Relaxed structures: Ta4Nb4MnFe

A uniaxial stress strained Ta4Nb4MnFe along [010]. Positive strain is tensile. Indices refer to the conventional cell of the ordered crystal (Cmmm). On the tetragonal axes of the simpler crystal in which Fe and Mn aren't told apart, [010] is of the type <001>. The atoms and the rest of the lattice relaxed, so that the only stress is the imposed one.

Ta4Nb4MnFe (Cmmm), relaxed in PBEsol:
{"group": "Cmmm", "cell": {"a": 4.463, "b": 16.075, "c": 4.463}, "sites": [["Fe", "2a", 0, 0, 0], ["Mn", "2c", 0, 0.5, 0.5], ["Nb", "4i", 0, 0.1995, 0], ["Nb", "4j", 0, 0.3007, 0.5], ["Ta", "4i", 0, 0.4076, 0], ["Ta", "4j", 0, 0.0924, 0.5]]}

Ta4Nb4MnFe (Cmmm), relaxed in r2SCAN+SOC:
{"group": "Cmmm", "cell": {"a": 4.488, "b": 16.246, "c": 4.489}, "sites": [["Fe", "2a", 0, 0, 0], ["Mn", "2c", 0, 0.5, 0.5], ["Nb", "4i", 0, 0.1993, 0], ["Nb", "4j", 0, 0.3007, 0.5], ["Ta", "4i", 0, 0.4079, 0], ["Ta", "4j", 0, 0.0921, 0.5]]}

Ta4Nb4MnFe (Cmmm), +0.8% uniaxial strain along [010], relaxed in r2SCAN:
{"group": "Cmmm", "cell": {"a": 4.48, "b": 16.369, "c": 4.481}, "sites": [["Fe", "2a", 0, 0, 0], ["Mn", "2c", 0, 0.5, 0.5], ["Nb", "4i", 0, 0.1992, 0], ["Nb", "4j", 0, 0.3008, 0.5], ["Ta", "4i", 0, 0.4081, 0], ["Ta", "4j", 0, 0.092, 0.5]]}

Ta4Nb4MnFe (Cmmm), +0.8% uniaxial strain along [010], relaxed in PBEsol:
{"group": "Cmmm", "cell": {"a": 4.454, "b": 16.204, "c": 4.452}, "sites": [["Fe", "2a", 0, 0, 0], ["Mn", "2c", 0, 0.5, 0.5], ["Nb", "4i", 0, 0.1995, 0], ["Nb", "4j", 0, 0.3007, 0.5], ["Ta", "4i", 0, 0.4078, 0], ["Ta", "4j", 0, 0.0923, 0.5]]}

Ta4Nb4MnFe (Cmmm), +0.8% uniaxial strain along [010], relaxed in r2SCAN+SOC:
{"group": "Cmmm", "cell": {"a": 4.478, "b": 16.375, "c": 4.479}, "sites": [["Fe", "2a", 0, 0, 0], ["Mn", "2c", 0, 0.5, 0.5], ["Nb", "4i", 0, 0.1992, 0], ["Nb", "4j", 0, 0.3009, 0.5], ["Ta", "4i", 0, 0.4082, 0], ["Ta", "4j", 0, 0.0919, 0.5]]}

Ta4Nb4MnFe (Cmmm), +0.8% uniaxial strain along [010], relaxed in HSE06:
{"group": "Cmmm", "cell": {"a": 4.473, "b": 16.392, "c": 4.473}, "sites": [["Fe", "2a", 0, 0, 0], ["Mn", "2c", 0, 0.5, 0.5], ["Nb", "4i", 0, 0.1998, 0], ["Nb", "4j", 0, 0.2999, 0.5], ["Ta", "4i", 0, 0.4082, 0], ["Ta", "4j", 0, 0.0919, 0.5]]}

Ta4Nb4MnFe (Cmmm), +1.6% uniaxial strain along [010], relaxed in r2SCAN:
{"group": "Cmmm", "cell": {"a": 4.47, "b": 16.499, "c": 4.472}, "sites": [["Fe", "2a", 0, 0, 0], ["Mn", "2c", 0, 0.5, 0.5], ["Nb", "4i", 0, 0.199, 0], ["Nb", "4j", 0, 0.301, 0.5], ["Ta", "4i", 0, 0.4083, 0], ["Ta", "4j", 0, 0.0918, 0.5]]}

Ta4Nb4MnFe (Cmmm), +1.6% uniaxial strain along [010], relaxed in PBEsol:
{"group": "Cmmm", "cell": {"a": 4.444, "b": 16.333, "c": 4.443}, "sites": [["Fe", "2a", 0, 0, 0], ["Mn", "2c", 0, 0.5, 0.5], ["Nb", "4i", 0, 0.1994, 0], ["Nb", "4j", 0, 0.3009, 0.5], ["Ta", "4i", 0, 0.408, 0], ["Ta", "4j", 0, 0.0921, 0.5]]}

Ta4Nb4MnFe (Cmmm), +1.6% uniaxial strain along [010], relaxed in r2SCAN+SOC:
{"group": "Cmmm", "cell": {"a": 4.469, "b": 16.505, "c": 4.47}, "sites": [["Fe", "2a", 0, 0, 0], ["Mn", "2c", 0, 0.5, 0.5], ["Nb", "4i", 0, 0.1989, 0], ["Nb", "4j", 0, 0.3011, 0.5], ["Ta", "4i", 0, 0.4084, 0], ["Ta", "4j", 0, 0.0917, 0.5]]}

Ta4Nb4MnFe (Cmmm), +1.6% uniaxial strain along [010], relaxed in HSE06:
{"group": "Cmmm", "cell": {"a": 4.463, "b": 16.522, "c": 4.465}, "sites": [["Fe", "2a", 0, 0, 0], ["Mn", "2c", 0, 0.5, 0.5], ["Nb", "4i", 0, 0.1995, 0], ["Nb", "4j", 0, 0.3002, 0.5], ["Ta", "4i", 0, 0.4085, 0], ["Ta", "4j", 0, 0.0916, 0.5]]}

Ta4Nb4MnFe (Cmmm), +2.4% uniaxial strain along [010], relaxed in r2SCAN:
{"group": "Cmmm", "cell": {"a": 4.46, "b": 16.629, "c": 4.463}, "sites": [["Fe", "2a", 0, 0, 0], ["Mn", "2c", 0, 0.5, 0.5], ["Nb", "4i", 0, 0.1988, 0], ["Nb", "4j", 0, 0.3013, 0.5], ["Ta", "4i", 0, 0.4086, 0], ["Ta", "4j", 0, 0.0915, 0.5]]}

Ta4Nb4MnFe (Cmmm), +2.4% uniaxial strain along [010], relaxed in PBEsol:
{"group": "Cmmm", "cell": {"a": 4.434, "b": 16.461, "c": 4.434}, "sites": [["Fe", "2a", 0, 0, 0], ["Mn", "2c", 0, 0.5, 0.5], ["Nb", "4i", 0, 0.1992, 0], ["Nb", "4j", 0, 0.301, 0.5], ["Ta", "4i", 0, 0.4082, 0], ["Ta", "4j", 0, 0.0919, 0.5]]}

Ta4Nb4MnFe (Cmmm), +2.4% uniaxial strain along [010], relaxed in r2SCAN+SOC:
{"group": "Cmmm", "cell": {"a": 4.459, "b": 16.635, "c": 4.46}, "sites": [["Fe", "2a", 0, 0, 0], ["Mn", "2c", 0, 0.5, 0.5], ["Nb", "4i", 0, 0.1987, 0], ["Nb", "4j", 0, 0.3013, 0.5], ["Ta", "4i", 0, 0.4087, 0], ["Ta", "4j", 0, 0.0914, 0.5]]}

Ta4Nb4MnFe (Cmmm), +2.4% uniaxial strain along [010], relaxed in HSE06:
{"group": "Cmmm", "cell": {"a": 4.453, "b": 16.652, "c": 4.457}, "sites": [["Fe", "2a", 0, 0, 0], ["Mn", "2c", 0, 0.5, 0.5], ["Nb", "4i", 0, 0.1991, 0], ["Nb", "4j", 0, 0.3006, 0.5], ["Ta", "4i", 0, 0.4089, 0], ["Ta", "4j", 0, 0.0913, 0.5]]}

Ta4Nb4MnFe (Cmmm), +2.4% uniaxial strain along [010], other dimensions held, relaxed in r2SCAN:
{"group": "Cmmm", "cell": {"a": 4.489, "b": 16.629, "c": 4.491}, "sites": [["Fe", "2a", 0, 0, 0], ["Mn", "2c", 0, 0.5, 0.5], ["Nb", "4i", 0, 0.1988, 0], ["Nb", "4j", 0, 0.3012, 0.5], ["Ta", "4i", 0, 0.4085, 0], ["Ta", "4j", 0, 0.0916, 0.5]]}

Ta4Nb4MnFe (Cmmm), +2.4% uniaxial strain along [010], other dimensions held, relaxed in PBEsol:
{"group": "Cmmm", "cell": {"a": 4.463, "b": 16.461, "c": 4.463}, "sites": [["Fe", "2a", 0, 0, 0], ["Mn", "2c", 0, 0.5, 0.5], ["Nb", "4i", 0, 0.1992, 0], ["Nb", "4j", 0, 0.301, 0.5], ["Ta", "4i", 0, 0.4081, 0], ["Ta", "4j", 0, 0.092, 0.5]]}

Ta4Nb4MnFe (Cmmm), +2.4% uniaxial strain along [010], other dimensions held, relaxed in r2SCAN+SOC:
{"group": "Cmmm", "cell": {"a": 4.487, "b": 16.635, "c": 4.489}, "sites": [["Fe", "2a", 0, 0, 0], ["Mn", "2c", 0, 0.5, 0.5], ["Nb", "4i", 0, 0.1987, 0], ["Nb", "4j", 0, 0.3013, 0.5], ["Ta", "4i", 0, 0.4086, 0], ["Ta", "4j", 0, 0.0915, 0.5]]}

Ta4Nb4MnFe (Cmmm), +2.4% uniaxial strain along [010], other dimensions held, relaxed in HSE06:
{"group": "Cmmm", "cell": {"a": 4.481, "b": 16.652, "c": 4.483}, "sites": [["Fe", "2a", 0, 0, 0], ["Mn", "2c", 0, 0.5, 0.5], ["Nb", "4i", 0, 0.1992, 0], ["Nb", "4j", 0, 0.3006, 0.5], ["Ta", "4i", 0, 0.4088, 0], ["Ta", "4j", 0, 0.0914, 0.5]]}
